Trigonal TiWAu from first principles

This crystal was derived from TiNbAu (P-3m1) by replacing Nb by W.

The geometry is from r2SCAN (our DFT code, 500 eV cutoff) under symmetry constraints. Values from the hybrid HSE06 (our DFT code) follow a separate relaxation.

Computing times, on virtual CPUs of a shared AMD EPYC server
Method | k-points | One run
r2SCAN (our DFT code) | 9×9×6 | 44 s on 1 CPU
OFR2 (VASP) | 9×9×6 | not given
r2SCAN+rVV10 (VASP) | 9×9×6 | not given
HSE06 (our DFT code) | 7×7×5 | 33 s on 4 CPUs
RPA@r2SCAN (VASP) | n/a | not given
PBEsol+DMFT (w2dynamics) | 10×10×8 | not given
One run is the wall time to compute the 6-atom cell from scratch, at fixed geometry with those k-points, plus any analysis of its bands, orbitals and charges, which differs between methods. The RPA's time for a cell covers about twenty starts of its program, on the primitive cell and several k-meshes, which count as one run. DMFT's k-points and times are for primitive cells, which can have fewer atoms, and one run covers its bands and all the iterations of its loop.

The plasma energy is the unscreened one, from the bands' slopes on the Fermi surface, which was sampled on a fine grid of its own, and not on the k-mesh. It is not the plasmon's energy, which is shifted by transitions between bands. Among metals that have been measured, Drude fits to optical data mostly come within 10% of such values for simple and noble metals. They are up to about 40% lower for transition metals and their compounds, and lower still for strongly correlated ones. The mean over directions is a root mean square. Spin-orbit coupling can matter with Au and W: in tests on metals with 5d elements, it lowered the plasma energy by 5% typically and 17% at most. The resistivity is only the part that phonons cause in a perfect, ordered crystal, by the Boltzmann equation with harmonic phonons and no thermal expansion. In tests, half of 74 compounds measured 1.1 to 2 times r2SCAN's value, or 1.2 to 2.1 times PBEsol's, in part from their defects. A quarter measured more, carbides often several times as much, and a few about a third less than was computed. Spin-orbit coupling is left out, and can matter with Au or W: in tests with Ta, W, Re, Ir and Pt, leaving it out put the resistivity 4 to 36% low. With a mean free path under about 3 nm a real metal's resistivity begins to saturate. That is left out, and may be why PBEsol puts titanium's and vanadium's about 25% high. Vanadium's is 60% high in r2SCAN, which makes its coupling too strong. The mean over directions is the inverse of the mean conductivity, and is near a polycrystal's value. HSE06 tends to make a metal's bands too wide and its moments too large, so a GGA is often nearer to measurement.

Method | Formation energy (eV/atom) | Volume per atom (Å³) | Resistivity from phonons at 300 K (mean over directions), in μΩ cm | Drude plasma energy (mean over directions), in eV
r2SCAN | −0.062 | 16.27 | 50.7 | 3.73
HSE06 | −0.020 | 16.22 | n/a | n/a

It has no band gap in r2SCAN, and the states at the Fermi level are mainly Ti d and W d. It has none in HSE06 either. Dynamical mean-field theory (PBEsol+DMFT in w2dynamics; U = 3.7 eV and J = 0.57 eV on Ti d) describes the paramagnet at 600 K. Such results depend on U and J. The paramagnet is a Fermi liquid. It has a mass enhancement of 1.2 and no large unscreened d moment.

At 0 K, r2SCAN finds no imaginary vibration in a supercell of 108 atoms, though the machine-learned potential PET-OMAD-S finds a vibration that is very soft or unstable. The RPA's numerical error is about 5 meV per atom in a crystal with a clear gap and 15 in one without, or at times three times that, so it doesn't resolve smaller differences. In RPA@r2SCAN (VASP), at the r2SCAN geometry, this crystal's formation energy from the elements is −0.025 eV/atom.

data_TiWAu
_symmetry_space_group_name_H-M 'P-3m1'
_symmetry_Int_Tables_number 164
_cell_length_a 4.427
_cell_length_b 4.427
_cell_length_c 5.752
_cell_angle_alpha 90
_cell_angle_beta 90
_cell_angle_gamma 120
loop_
_atom_site_label
_atom_site_fract_x
_atom_site_fract_y
_atom_site_fract_z
Ti1 0 0 0.2387
W1 0.3333 0.6667 0.0784
Au1 0.6667 0.3333 0.4015